Relaxed structures: InGaP2

In InGaP2 at 6 GPa, every In atom was replaced by Al, Sc or Sb. Each began in the structure of InGaP2, and the atoms and the lattice relaxed at 6 GPa within its symmetry.

AlGaP2 (P3m1), at 6 GPa, relaxed in PBE (VASP):
{"group": "P3m1", "cell": {"a": 3.798, "c": 6.257}, "sites": [["Al", "1a", 0, 0, 0.4998], ["Ga", "1b", "1/3", "2/3", 0.0012], ["P", "1a", 0, 0, 0.8739], ["P", "1b", "1/3", "2/3", 0.3751]]}

ScGaP2 (P3m1), at 6 GPa, relaxed in PBE (VASP):
{"group": "P3m1", "cell": {"a": 3.903, "c": 6.64}, "sites": [["Ga", "1b", "1/3", "2/3", 0.0018], ["P", "1a", 0, 0, 0.8896], ["P", "1b", "1/3", "2/3", 0.3542], ["Sc", "1a", 0, 0, 0.5045]]}

SbGaP2 (P3m1), at 6 GPa, relaxed in PBE (VASP):
{"group": "P3m1", "cell": {"a": 3.745, "c": 7.663}, "sites": [["Ga", "1b", "1/3", "2/3", 0.0063], ["P", "1a", 0, 0, 0.9115], ["P", "1b", "1/3", "2/3", 0.3229], ["Sb", "1a", 0, 0, 0.5094]]}
